Relaxed structures: K4CdP2

One point defect at a time was put into K4CdP2: K vacancy (9-fold site); K vacancy (10-fold site). The perfect cell has 28 atoms. Its lattice was held, and the atoms relaxed.

A neutral K vacancy (9-fold site) in K4CdP2 (R-3m), 28-atom cell, spin-polarized, relaxed in r2SCAN (VASP):
{"group": "R3m", "cell": {"a": 11.363, "c": 27.104}, "sites": [["Cd", "3a", 0, 0, 0.0002], ["Cd", "9b", 0.1673, 0.3346, 0.3332], ["K", "3a", 0, 0, 0.2068], ["K", "3a", 0, 0, 0.3884], ["K", "3a", 0, 0, 0.7954], ["K", "9b", 0.0037, 0.5019, 0.3911], ["K", "9b", 0.0038, 0.5019, 0.7915], ["K", "9b", 0.0057, 0.5029, 0.6042], ["K", "9b", 0.0345, 0.5172, 0.2133], ["P", "3a", 0, 0, 0.0884], ["P", "3a", 0, 0, 0.9121], ["P", "9b", 0.0019, 0.5009, 0.0887], ["P", "9b", 0.0152, 0.5076, 0.9119]]}

A neutral K vacancy (9-fold site) in K4CdP2 (R-3m), 28-atom cell, spin-polarized, relaxed in LDA (VASP):
{"group": "R3m", "cell": {"a": 11.023, "c": 26.48}, "sites": [["Cd", "3a", 0, 0, 0.5], ["Cd", "9b", 0.1673, 0.3346, 0.8333], ["K", "3a", 0, 0, 0.2948], ["K", "3a", 0, 0, 0.7069], ["K", "3a", 0, 0, 0.8886], ["K", "9b", 0.0027, 0.5013, 0.2916], ["K", "9b", 0.0042, 0.5021, 0.8908], ["K", "9b", 0.0043, 0.5021, 0.1044], ["K", "9b", 0.0344, 0.5172, 0.7132], ["P", "3a", 0, 0, 0.4109], ["P", "3a", 0, 0, 0.5891], ["P", "9b", 0.0015, 0.5008, 0.5898], ["P", "9b", 0.0146, 0.5073, 0.411]]}

A neutral K vacancy (10-fold site) in K4CdP2 (R-3m), 28-atom cell, spin-polarized, relaxed in r2SCAN (VASP):
{"group": "R3m", "cell": {"a": 11.363, "c": 27.104}, "sites": [["Cd", "3a", 0, 0, 0.006], ["Cd", "9b", 0.1668, 0.3337, 0.3301], ["K", "3a", 0, 0, 0.2101], ["K", "3a", 0, 0, 0.3872], ["K", "3a", 0, 0, 0.597], ["K", "9b", 0.0006, 0.5003, 0.7898], ["K", "9b", 0.0044, 0.5022, 0.612], ["K", "9b", 0.0283, 0.5141, 0.4038], ["K", "9b", 0.1771, 0.3543, 0.5365], ["P", "3a", 0, 0, 0.0938], ["P", "3a", 0, 0, 0.9176], ["P", "9b", 0.0167, 0.5084, 0.0846], ["P", "9b", 0.1667, 0.3335, 0.2419]]}

A neutral K vacancy (10-fold site) in K4CdP2 (R-3m), 28-atom cell, spin-polarized, relaxed in LDA (VASP):
{"group": "R3m", "cell": {"a": 11.023, "c": 26.48}, "sites": [["Cd", "3a", 0, 0, 0.5056], ["Cd", "9b", 0.1671, 0.3342, 0.8302], ["K", "3a", 0, 0, 0.0985], ["K", "3a", 0, 0, 0.7102], ["K", "3a", 0, 0, 0.8862], ["K", "9b", 0.0034, 0.5017, 0.1116], ["K", "9b", 0.0283, 0.5141, 0.9042], ["K", "9b", 0.1671, 0.3342, 0.6229], ["K", "9b", 0.1759, 0.3518, 0.0367], ["P", "3a", 0, 0, 0.4162], ["P", "3a", 0, 0, 0.5944], ["P", "9b", 0.0163, 0.5082, 0.5857], ["P", "9b", 0.1669, 0.3337, 0.741]]}
